In2Ga3As2P3 (Imm2)

This crystal was built from In2Ga3As2Sb3 (Imm2; itself made from GaSb by substitution) by replacing Sb by P.

VASP relaxed the cell in r2SCAN, with PBE PAW potentials (P, Ga_d, As, In_d), a 450 eV cutoff, Gaussian smearing of 0.1 eV. That geometry also served for the hybrid HSE06 (VASP). A copy was also relaxed with PBEsol (VASP) and the machine-learned potential SevenNet-0.

Computing times, on virtual CPUs of a shared Intel Xeon server
Method | k-points | One run
r2SCAN (VASP) | 6×6×6 | 4.5 min on 4 CPUs
PBEsol (VASP) | 6×6×6 | 5 min on 1 CPU
HSE06 (VASP) | 3×3×3 | 7.8 min on 12 CPUs
SevenNet-0 | n/a | under 1 s on 1 CPU
One run is the wall time to compute the 10-atom cell from scratch, at fixed geometry with those k-points, plus any analysis of its bands, orbitals and charges, which differs between methods.

The formation energy's elemental references include orthorhombic P.

The crystal is orthorhombic, Imm2 (No. 44), with a = 4.029 Å, b = 4.029 Å, c = 28.728 Å. Its sites are Ga 2a (0, 0, 0.9959), 2a (0, 0, 0.2072), 2a (0, 0, 0.7984); As 2b (0, 1/2, 0.0445), 2b (1/2, 0, 0.1586); In 2a (0, 0, 0.6015), 2a (0, 0, 0.3970); P 2b (0, 1/2, 0.2528), 2b (1/2, 0, 0.3435), 2b (0, 1/2, 0.4506).

At 0 K, SevenNet-0 finds no imaginary vibration in a supercell of 40 atoms.

Band gap (eV): r2SCAN gives 1.01, HSE06 gives 1.45, PBEsol gives 0.54
Formation energy (eV/atom): r2SCAN gives −0.416, PBEsol gives −0.271, SevenNet-0 gives −0.309
Volume per atom (Å³): r2SCAN gives 23.31, PBEsol gives 23.14, SevenNet-0 gives 23.98
Bulk modulus (GPa): SevenNet-0 gives 61
Harmonic-mean electron mass (m_e): r2SCAN gives 0.077, PBEsol gives 0.047
Harmonic-mean hole mass (m_e): r2SCAN gives 0.16, PBEsol gives 0.11

In r2SCAN the gap is direct; the valence edge is mainly As p and P p; the conduction edge is mainly Ga s and P s.